Computed properties of Sr2MoAgO6 (C2/m)

Sr2MoAgO6 was derived from Ba2MoAgO6 (C2/m) by replacing Ba by Sr.

The geometry is from r2SCAN (VASP, 520 eV cutoff) under symmetry constraints.

Computing times, on virtual CPUs of a shared Intel Xeon server
Method | k-points | One run
r2SCAN (VASP) | 7×7×7 | not given
r2SCAN (GPAW) | 7×7×7 | 7.3 min on 8 CPUs
r2SCAN-L (VASP) | 7×7×7 | not given
SCAN (VASP) | 7×7×7 | not given
One run is the wall time to compute the 10-atom cell from scratch, at fixed geometry with those k-points, plus any analysis of its bands, orbitals and charges, which differs between methods.

A machine-learned potential finds that this structure, once disturbed, distorts and gains at least 24 meV per atom. The density of states is a broadened average over interpolated bands, and can be 20% or more from the value at the Fermi level itself.

Formation energy (eV/atom): r2SCAN gives −2.261
Volume per atom (Å³): r2SCAN gives 13.49
Density of states at E_F (states/eV per atom): r2SCAN gives 0.37

It has no band gap in r2SCAN, and the states at the Fermi level are mainly O p and Ag d. The hybrid HSE06 in the program VASP has no result, as it failed a test of convergence. The machine-learned potential MACE-MPA-0 has no result, as it relaxes the crystal to another structure.

The crystal is monoclinic (C2/m). Its primitive cell in POSCAR format:
Sr2MoAgO6
1.0
4.8703 -2.8854 -0.0421
4.8703 2.8854 -0.0421
-3.4567 0 4.8309
O Mo Ag Sr
6 1 1 2
Direct
0.2642 0.2642 0.1762
0.7358 0.7358 0.8238
0.7821 0.3181 0.3295
0.2179 0.6819 0.6705
0.6819 0.2179 0.6705
0.3181 0.7821 0.3295
0.5 0.5 0.5
0 0 0
0.2487 0.2487 0.7409
0.7513 0.7513 0.2591